Relaxed structures: LiFeAs

The amount of Zn in LiFeAs was varied, by putting it in place of one Li atom in cells of 24 and 12 atoms. In each cell the atoms and the lattice relaxed.

Zn substituting for Li in LiFeAs (P4/nmm), 12.5% Zn, spin-polarized, relaxed in PBE (VASP) (doubtful):
{"group": "I4mm", "cell": {"a": 7.577, "c": 12.163}, "sites": [["As", "2a", 0, 0, 0.1447], ["As", "2a", 0, 0, 0.6189], ["As", "4b", 0, 0.5, 0.1361], ["As", "8c", 0.2443, 0.2443, 0.8656], ["Fe", "8d", 0, 0.2417, 0.744], ["Fe", "8d", 0, 0.2528, 0.2562], ["Li", "2a", 0, 0, 0.9202], ["Li", "4b", 0, 0.5, 0.4179], ["Li", "8c", 0.2427, 0.2427, 0.0842], ["Zn", "2a", 0, 0, 0.4087]]}

Zn substituting for Li in LiFeAs (P4/nmm), 25% Zn, spin-polarized, relaxed in PBE (VASP):
12
Lattice="-3.8413 3.8413 0 -3.8413 -3.8413 0 3.8413 0 5.8653" pbc="T T T"
Li -3.841 -1.921 1.019
Li -3.841 1.921 1.019
As -5.762 0 1.567
As -1.921 0 1.601
Fe -1.921 -1.938 2.939
Fe -3.858 0 2.939
Fe 0.017 0 2.939
Fe -1.921 1.938 2.939
As 0 -1.921 4.27
As 0 1.921 4.27
Zn 1.921 0 4.834
Li -1.921 0 4.856
